Computed properties of La2Pt2CuAuZn4 (P21/m)

This crystal was built from LaPtAuGa2 (P4/nmm) by replacing Ga by Zn, then making a 2 + 2 superlattice of Au and Cu (100) planes (on the ordered crystal's own axes).

How was it computed?
r2SCAN: meta-GGA DFT (VASP), gave the structure
PBEsol: plane-wave DFT (VASP), relaxed for itself

Computing times, on virtual CPUs of a shared AMD EPYC server
Method | k-points | One run
r2SCAN (VASP) | 7×4×3 | 9.5 min on 16 CPUs
PBEsol (VASP) | 7×4×3 | 5.6 min on 16 CPUs
One run is the wall time to compute the 20-atom cell from scratch, at fixed geometry with those k-points, plus any analysis of its bands, orbitals and charges, which differs between methods.

The density of states is a broadened average over interpolated bands, and can be 20% or more from the value at the Fermi level itself. The k-mesh alone can make changes of about 3% in the density of states, so its trend here is hardly resolved.

Where are the atoms?
{"space_group": "P21/m (No. 11)", "abc_angstrom": [8.38, 4.136, 11.197], "angles": [90, 90.63, 90], "sites": [["Zn", "2e", 0.3737, 0.25, 0.4986], ["Zn", "2e", 0.1241, 0.75, 0.5001], ["Zn", "2e", 0.606, 0.25, 0.1287], ["Zn", "2e", 0.1293, 0.25, 0.1309], ["La", "2e", 0.3728, 0.75, 0.2591], ["La", "2e", 0.1301, 0.25, 0.7459], ["Pt", "2e", 0.6242, 0.25, 0.3607], ["Pt", "2e", 0.1212, 0.25, 0.3591], ["Cu", "2e", 0.6281, 0.75, 0.0019], ["Au", "2e", 0.8614, 0.25, 0.0061]]}

What is known of its stability?
At 0 K, the machine-learned potential PET-OMAD-S finds no imaginary vibration in a supercell of 40 atoms.

What does the calculation predict?
Property | Method and value
Formation energy (eV/atom) | r2SCAN gives −0.681, PBEsol gives −0.586
Volume per atom (Å³) | r2SCAN gives 19.40, PBEsol gives 18.86
Density of states within 0.4 eV of E_F (states/eV per atom) | r2SCAN gives 0.53, PBEsol gives 0.54

It has no band gap in r2SCAN.